Relaxed structures: TiNbAl6

Biaxial strain was applied to TiNbAl6 in the (100) plane. Positive strain is tensile. Indices refer to the conventional cell of the ordered crystal (C2/m). On the tetragonal axes of the simpler crystal in which Ti and Nb aren't told apart, (100) is of the type {001}. The atoms and the rest of the lattice relaxed, so that the only stress is the imposed one.

TiNbAl6 (C2/m), -1.2% biaxial strain in the (100) plane, relaxed in PBEsol (GPAW):
{"group": "C2/m", "cell": {"a": 9.415, "b": 3.772, "c": 7.552, "beta": 113.7}, "sites": [["Al", "4i", 0.0011, 0.5, 0.2534], ["Al", "4i", 0.2491, 0.5, 0.6245], ["Al", "4i", 0.2497, 0, 0.8746], ["Nb", "2a", 0, 0, 0], ["Ti", "2c", 0, 0, 0.5]]}

TiNbAl6 (C2/m), -2.4% biaxial strain in the (100) plane, relaxed in PBEsol (GPAW):
{"group": "C2/m", "cell": {"a": 9.432, "b": 3.726, "c": 7.46, "beta": 113.35}, "sites": [["Al", "4i", 0.001, 0.5, 0.2539], ["Al", "4i", 0.2491, 0.5, 0.6243], ["Al", "4i", 0.2497, 0, 0.8744], ["Nb", "2a", 0, 0, 0], ["Ti", "2c", 0, 0, 0.5]]}

TiNbAl6 (C2/m), -3.6% biaxial strain in the (100) plane, relaxed in PBEsol (GPAW):
{"group": "C2/m", "cell": {"a": 9.449, "b": 3.681, "c": 7.369, "beta": 113.0}, "sites": [["Al", "4i", 0.0009, 0.5, 0.2543], ["Al", "4i", 0.2491, 0.5, 0.6242], ["Al", "4i", 0.2497, 0, 0.8743], ["Nb", "2a", 0, 0, 0], ["Ti", "2c", 0, 0, 0.5]]}

TiNbAl6 (C2/m), -3.6% biaxial strain in the (100) plane, other dimensions held, relaxed in PBEsol (GPAW):
{"group": "C2/m", "cell": {"a": 9.342, "b": 3.681, "c": 7.369, "beta": 113.28}, "sites": [["Al", "4i", 0.0009, 0.5, 0.2543], ["Al", "4i", 0.2491, 0.5, 0.6241], ["Al", "4i", 0.2496, 0, 0.8742], ["Nb", "2a", 0, 0, 0], ["Ti", "2c", 0, 0, 0.5]]}
